Relaxed structures: La3Al

In La3Al, every La atom was replaced by Y or Lu. Each began in the structure of La3Al, and the atoms and the lattice relaxed within its symmetry.

La3Al (Pm-3m), relaxed in PBEsol (VASP):
{"group": "Pm-3m", "cell": {"a": 4.887}, "sites": [["Al", "1a", 0, 0, 0], ["La", "3c", 0, 0.5, 0.5]]}

La3Al (Pm-3m), relaxed in mBEEF (VASP):
{"group": "Pm-3m", "cell": {"a": 4.949}, "sites": [["Al", "1a", 0, 0, 0], ["La", "3c", 0, 0.5, 0.5]]}

Y3Al (Pm-3m), relaxed in PBEsol (VASP):
{"group": "Pm-3m", "cell": {"a": 4.711}, "sites": [["Al", "1a", 0, 0, 0], ["Y", "3c", 0, 0.5, 0.5]]}

Y3Al (Pm-3m), relaxed in LDA (GPAW):
{"group": "Pm-3m", "cell": {"a": 4.653}, "sites": [["Al", "1a", 0, 0, 0], ["Y", "3c", 0, 0.5, 0.5]]}

Y3Al (Pm-3m), relaxed in mBEEF (VASP):
{"group": "Pm-3m", "cell": {"a": 4.803}, "sites": [["Al", "1a", 0, 0, 0], ["Y", "3c", 0, 0.5, 0.5]]}

Lu3Al (Pm-3m), relaxed in PBEsol (VASP):
{"group": "Pm-3m", "cell": {"a": 4.571}, "sites": [["Al", "1a", 0, 0, 0], ["Lu", "3c", 0, 0.5, 0.5]]}

Lu3Al (Pm-3m), relaxed in LDA (GPAW):
{"group": "Pm-3m", "cell": {"a": 4.49}, "sites": [["Al", "1a", 0, 0, 0], ["Lu", "3c", 0, 0.5, 0.5]]}

Lu3Al (Pm-3m), relaxed in r2SCAN (VASP):
{"group": "Pm-3m", "cell": {"a": 4.63}, "sites": [["Al", "1a", 0, 0, 0], ["Lu", "3c", 0, 0.5, 0.5]]}

Lu3Al (Pm-3m), relaxed in mBEEF (VASP):
{"group": "Pm-3m", "cell": {"a": 4.577}, "sites": [["Al", "1a", 0, 0, 0], ["Lu", "3c", 0, 0.5, 0.5]]}

Lu3Al (Pm-3m), held on the lattice of La3Al, relaxed in PBEsol (VASP):
{"group": "Pm-3m", "cell": {"a": 4.887}, "sites": [["Al", "1a", 0, 0, 0], ["Lu", "3c", 0, 0.5, 0.5]]}

Lu3Al (Pm-3m), held on the lattice of La3Al, relaxed in LDA (GPAW):
{"group": "Pm-3m", "cell": {"a": 4.837}, "sites": [["Al", "1a", 0, 0, 0], ["Lu", "3c", 0, 0.5, 0.5]]}

Lu3Al (Pm-3m), held on the lattice of La3Al, relaxed in r2SCAN (VASP):
{"group": "Pm-3m", "cell": {"a": 4.987}, "sites": [["Al", "1a", 0, 0, 0], ["Lu", "3c", 0, 0.5, 0.5]]}

Lu3Al (Pm-3m), held on the lattice of La3Al, relaxed in mBEEF (VASP):
{"group": "Pm-3m", "cell": {"a": 4.949}, "sites": [["Al", "1a", 0, 0, 0], ["Lu", "3c", 0, 0.5, 0.5]]}
